Relaxed structures: Hf2RuNi

Films of Hf2RuNi with (110) faces were cut to different thicknesses. Each has the bulk's composition, and bare surfaces. The in-plane lattice was held at the bulk's, and all atoms relaxed.

Hf2RuNi (P4/mmm), relaxed in PBE (VASP):
{"group": "P4/mmm", "cell": {"a": 3.212, "c": 6.428}, "sites": [["Hf", "2g", 0, 0, 0.254], ["Ni", "1d", 0.5, 0.5, 0.5], ["Ru", "1c", 0.5, 0.5, 0]]}

The (110) surface of Hf2RuNi (P4/mmm), 4.5 Å film, relaxed in PBE (VASP):
8
Lattice="6.4282 0 0 0 4.5424 0 0 0 15.2713" pbc="T T F"
Hf 1.561 2.271 6.506
Hf 4.867 2.271 6.506
Ru 0 0 6.665
Ni 3.214 0 6.833
Ni 3.214 2.271 8.438
Ru 0 2.271 8.607
Hf 1.561 0 8.765
Hf 4.867 0 8.765

The (110) surface of Hf2RuNi (P4/mmm), 6.8 Å film, relaxed in PBE (VASP):
12
Lattice="6.4282 0 0 0 4.5424 0 0 0 17.5426" pbc="T T F"
Hf 1.57 2.271 6.479
Hf 4.858 2.271 6.479
Ru 0 0 6.648
Ni 3.214 0 6.726
Hf 1.606 0 8.771
Hf 4.822 0 8.771
Ru 0 2.271 8.771
Ni 3.214 2.271 8.771
Ni 3.214 0 10.816
Ru 0 0 10.895
Hf 1.57 2.271 11.064
Hf 4.858 2.271 11.064

The (110) surface of Hf2RuNi (P4/mmm), 9.1 Å film, relaxed in PBE (VASP):
16
Lattice="6.4282 0 0 0 4.5424 0 0 0 19.8139" pbc="T T F"
Hf 1.565 2.271 6.436
Hf 4.864 2.271 6.436
Ru 0 0 6.672
Ni 3.214 0 6.722
Ni 3.214 2.271 8.488
Hf 1.621 0 8.757
Hf 4.807 0 8.757
Ru 0 2.271 8.767
Ru 0 0 11.047
Hf 1.621 2.271 11.057
Hf 4.807 2.271 11.057
Ni 3.214 0 11.326
Ru 0 2.271 13.141
Ni 3.214 2.271 13.092
Hf 1.565 0 13.378
Hf 4.864 0 13.378
